Trigonal Sc2InAlN4 from first principles

The starting structure is that of ScN (Fm-3m), with 1/4 of the Sc replaced by In and 1/4 of the Sc replaced by Al in one ordered arrangement.

PBEsol: plane-wave DFT (VASP), gave the structure
mBJ: DFT with a model potential (VASP), at the PBEsol geometry
PET-OMat-S+D3(BJ): machine-learned potential, relaxed for itself
PBE: plane-wave DFT (Quantum ESPRESSO), at the PBEsol geometry

Computing times, on virtual CPUs of a shared server
Method | k-points | One run
PBEsol (VASP) | 9×9×9 | not given
PBE (Quantum ESPRESSO) | 9×9×9 | 3.6 min on 2 CPUs
mBJ (VASP) | 9×9×9 | not given
PET-OMat-S+D3(BJ) | n/a | under 1 s on 1 CPU
One run is the wall time to compute the 8-atom cell from scratch, at fixed geometry with those k-points, plus any analysis of its bands, orbitals and charges, which differs between methods.

In PBEsol, the valence edge lies off the points of symmetry and was only roughly located, which at times puts the hole mass 10% or more off.

Property | Method and value
Band gap (eV) | PBEsol gives 1.29, mBJ gives 2.34, PBE gives 1.40
Formation energy (eV/atom) | PBEsol gives −1.263, PET-OMat-S+D3(BJ) gives −1.299
Volume per atom (Å³) | PBEsol gives 10.83, PET-OMat-S+D3(BJ) gives 10.85
Bulk modulus (GPa) | PET-OMat-S+D3(BJ) gives 202
Harmonic-mean electron mass (m_e) | PBEsol gives 0.517, mBJ gives 0.660
Harmonic-mean hole mass (m_e) | PBEsol gives 0.63, mBJ gives 0.75

In PBEsol the gap is indirect; the valence edge is mainly N p; the conduction edge is mainly Sc d.

At 0 K, PET-OMat-S+D3(BJ) finds no imaginary vibration in a supercell of 32 atoms.

data_Sc2InAlN4
_symmetry_space_group_name_H-M 'R-3m'
_symmetry_Int_Tables_number 166
_cell_length_a 3.145
_cell_length_b 3.145
_cell_length_c 30.364
_cell_angle_alpha 90
_cell_angle_beta 90
_cell_angle_gamma 120
loop_
_atom_site_label
_atom_site_fract_x
_atom_site_fract_y
_atom_site_fract_z
N1 0 0 0.1209
N2 0 0 0.3703
Al1 0 0 0
Sc1 0 0 0.2537
In1 0 0 0.5

Sc has 6 N at 2.21 to 2.23 Å; Al has 6 N at 2.13 Å; In has 6 N at 2.29 Å.